Relaxed structures: MgHgZn3S5

In MgHgZn3S5, every Zn atom was replaced by Be, Cu or Cd. Each began in the structure of MgHgZn3S5, and the atoms and the lattice relaxed within its symmetry.

MgHgZn3S5 (R3m), relaxed in PBEsol (VASP):
{"group": "R3m", "cell": {"a": 3.891, "c": 48.161}, "sites": [["Hg", "3a", 0, 0, 0.7988], ["Mg", "3a", 0, 0, 0.9988], ["S", "3a", 0, 0, 0.1551], ["S", "3a", 0, 0, 0.3503], ["S", "3a", 0, 0, 0.5512], ["S", "3a", 0, 0, 0.7468], ["S", "3a", 0, 0, 0.948], ["Zn", "3a", 0, 0, 0.203], ["Zn", "3a", 0, 0, 0.3985], ["Zn", "3a", 0, 0, 0.5994]]}

MgHgCd3S5 (R3m), relaxed in LDA (CP2K):
{"group": "R3m", "cell": {"a": 4.091, "c": 49.866}, "sites": [["Cd", "3a", 0, 0, 0.2006], ["Cd", "3a", 0, 0, 0.3986], ["Cd", "3a", 0, 0, 0.6012], ["Hg", "3a", 0, 0, 0.7995], ["Mg", "3a", 0, 0, 0.0005], ["S", "3a", 0, 0, 0.1502], ["S", "3a", 0, 0, 0.3482], ["S", "3a", 0, 0, 0.5508], ["S", "3a", 0, 0, 0.749], ["S", "3a", 0, 0, 0.9514]]}

MgHgCd3S5 (Cm), held on the lattice of MgHgZn3S5, relaxed in PBEsol (VASP):
{"group": "Cm", "cell": {"a": 6.741, "b": 3.891, "c": 16.207, "beta": 97.97}, "sites": [["Cd", "2a", 0.1044, 0.5, 0.8085], ["Cd", "2a", 0.301, 0.5, 0.3977], ["Cd", "2a", 0.398, 0, 0.195], ["Hg", "2a", 0.1989, 0, 0.6044], ["Mg", "2a", 0.4986, 0.5, 0.9977], ["S", "2a", 0.047, 0, 0.1418], ["S", "2a", 0.1523, 0.5, 0.9586], ["S", "2a", 0.2531, 0, 0.7546], ["S", "2a", 0.3469, 0.5, 0.5472], ["S", "2a", 0.4498, 0, 0.3446]]}
